Relaxed structures: CuAl3

Films of CuAl3 with (111) faces were cut to different thicknesses. Each has the bulk's composition, and bare surfaces. The in-plane lattice was held at the bulk's, and all atoms relaxed.

CuAl3 (Pm-3m), relaxed in PBEsol (Quantum ESPRESSO):
{"group": "Pm-3m", "cell": {"a": 3.888}, "sites": [["Al", "3c", 0, 0.5, 0.5], ["Cu", "1a", 0, 0, 0]]}

The (111) surface of CuAl3 (Pm-3m), 4.5 Å film, relaxed in PBEsol (Quantum ESPRESSO):
8
Lattice="5.5015 0 0 -2.7507 4.7644 0 0 0 15.2489" pbc="T T F"
Al 0 1.59 6.433
Al -1.373 3.969 6.433
Al 1.373 3.969 6.433
Cu 2.751 1.588 6.622
Cu 0 3.176 8.627
Al 1.377 0.795 8.816
Al 4.124 0.795 8.816
Al 2.751 3.174 8.816

The (111) surface of CuAl3 (Pm-3m), 6.7 Å film, relaxed in PBEsol (Quantum ESPRESSO):
12
Lattice="5.5015 0 0 -2.7507 4.7644 0 0 0 17.4978" pbc="T T F"
Al 0 1.612 6.484
Al -1.355 3.959 6.484
Al 1.355 3.959 6.484
Cu 2.751 1.588 6.638
Al 1.375 0.794 8.749
Al 4.126 0.794 8.749
Cu 0 3.176 8.749
Al 2.751 3.176 8.749
Cu 0 0 10.859
Al -1.355 2.394 11.014
Al 1.355 2.394 11.014
Al 0 4.741 11.014

The (111) surface of CuAl3 (Pm-3m), 9.0 Å film, relaxed in PBEsol (Quantum ESPRESSO):
16
Lattice="5.5015 0 0 -2.7507 4.7644 0 0 0 19.7467" pbc="T T F"
Al 0 1.606 6.487
Al -1.36 3.961 6.487
Al 1.36 3.961 6.487
Cu 2.751 1.588 6.687
Al 1.364 0.787 8.766
Al 4.138 0.787 8.766
Cu 0 3.176 8.818
Al 2.751 3.19 8.766
Cu 0 0 10.929
Al -1.364 2.389 10.981
Al 1.364 2.389 10.981
Al 0 4.751 10.981
Cu 2.751 1.588 13.06
Al 0 1.57 13.26
Al -1.391 3.979 13.26
Al 1.391 3.979 13.26

The (111) surface of CuAl3 (Pm-3m), 11.2 Å film, relaxed in PBEsol (Quantum ESPRESSO):
20
Lattice="5.5015 0 0 -2.7507 4.7644 0 0 0 21.9956" pbc="T T F"
Al 0 1.61 6.542
Al -1.356 3.959 6.542
Al 1.356 3.959 6.542
Cu 2.751 1.588 6.72
Al 1.366 0.789 8.791
Al 4.135 0.789 8.791
Al 2.751 3.187 8.791
Cu 0 3.176 8.864
Cu 0 0 10.998
Al 2.751 0 10.998
Al -1.375 2.382 10.998
Al 1.375 2.382 10.998
Cu 2.751 1.588 13.132
Al 0 1.577 13.205
Al -1.385 3.976 13.205
Al 1.385 3.976 13.205
Cu 0 3.176 15.276
Al 1.395 0.805 15.453
Al 4.107 0.805 15.453
Al 2.751 3.154 15.453
